Relaxed structures: Li2Pd

In Li2Pd, every Pd atom was replaced by Zn, Ag or Pt. Each began in the structure of Li2Pd, and the atoms and the lattice relaxed within its symmetry.

Li2Pd (P6/mmm), unstable to distortion according to a learned potential, relaxed in PBE (Quantum ESPRESSO):
{"group": "P6/mmm", "cell": {"a": 4.233, "c": 2.724}, "sites": [["Li", "2d", "1/3", "2/3", 0.5], ["Pd", "1a", 0, 0, 0]]}

Li2Zn (P6/mmm), relaxed in PBEsol (VASP):
{"group": "P6/mmm", "cell": {"a": 4.463, "c": 2.567}, "sites": [["Li", "2d", "1/3", "2/3", 0.5], ["Zn", "1a", 0, 0, 0]]}

Li2Zn (P6/mmm), relaxed in PBE (Quantum ESPRESSO):
{"group": "P6/mmm", "cell": {"a": 4.514, "c": 2.61}, "sites": [["Li", "2d", "1/3", "2/3", 0.5], ["Zn", "1a", 0, 0, 0]]}

Li2Pt (P6/mmm), relaxed in PBE (Quantum ESPRESSO):
{"group": "P6/mmm", "cell": {"a": 4.186, "c": 2.684}, "sites": [["Li", "2d", "1/3", "2/3", 0.5], ["Pt", "1a", 0, 0, 0]]}

Li2Ag (P6/mmm), held on the lattice of Li2Pd, relaxed in PBEsol (VASP):
{"group": "P6/mmm", "cell": {"a": 4.184, "c": 2.674}, "sites": [["Ag", "1a", 0, 0, 0], ["Li", "2d", "1/3", "2/3", 0.5]]}

Li2Ag (P6/mmm), held on the lattice of Li2Pd, relaxed in PBE (Quantum ESPRESSO):
{"group": "P6/mmm", "cell": {"a": 4.232, "c": 2.724}, "sites": [["Ag", "1a", 0, 0, 0], ["Li", "2d", "1/3", "2/3", 0.5]]}
